Relaxed structures: InGaPAs

The amount of Si in InGaPAs was varied, by putting it in place of one P atom (next to 3 Ga and 1 In) in cells of 32 and 16 atoms. In each cell the atoms and the lattice relaxed.

InGaPAs (P3m1), relaxed in PBE (VASP):
{"group": "P3m1", "cell": {"a": 4.12, "c": 13.679}, "sites": [["As", "1a", 0, 0, 0.9185], ["As", "1c", "2/3", "1/3", 0.1887], ["Ga", "1a", 0, 0, 0.7364], ["Ga", "1c", "2/3", "1/3", 0.5077], ["In", "1a", 0, 0, 0.2656], ["In", "1c", "2/3", "1/3", 0.9948], ["P", "1a", 0, 0, 0.4544], ["P", "1c", "2/3", "1/3", 0.6838]]}

Si substituting for P (next to 3 Ga and 1 In) in InGaPAs (P3m1), 12.5% Si, relaxed in PBE (VASP):
{"group": "P3m1", "cell": {"a": 8.209, "c": 13.761}, "sites": [["As", "1a", 0, 0, 0.9171], ["As", "1b", "1/3", "2/3", 0.1912], ["As", "3d", 0.0028, 0.5014, 0.9171], ["As", "3d", 0.3325, 0.1663, 0.186], ["Ga", "1a", 0, 0, 0.7348], ["Ga", "1b", "1/3", "2/3", 0.5058], ["Ga", "3d", 0.3292, 0.1646, 0.507], ["Ga", "3d", 0.5001, 0.0002, 0.7353], ["In", "1a", 0, 0, 0.2697], ["In", "1b", "1/3", "2/3", 0.9989], ["In", "3d", 0.3351, 0.1676, 0.9944], ["In", "3d", 0.5015, 0.0031, 0.2692], ["P", "1b", "1/3", "2/3", 0.682], ["P", "3d", 0.3353, 0.1676, 0.6835], ["P", "3d", 0.5014, 0.0028, 0.4559], ["Si", "1a", 0, 0, 0.4551]]}

Si substituting for P (next to 3 Ga and 1 In) in InGaPAs (P3m1), 25% Si, relaxed in PBE (VASP):
16
Lattice="4.1001 0 0 -2.05 3.5508 0 0 0 27.7322" pbc="T T T"
As 2.05 1.184 2.504
In 0 0 3.728
Si 0 0 6.327
Ga 2.05 1.184 7.113
P 2.05 1.184 9.54
Ga 0 0 10.26
As 0 0 12.776
In 2.05 1.184 13.844
As 2.05 1.184 16.501
In 0 0 17.573
P 0 0 20.154
Ga 2.05 1.184 20.888
P 2.05 1.184 23.295
Ga 0 0 24.025
As 0 0 26.512
In 2.05 1.184 27.615
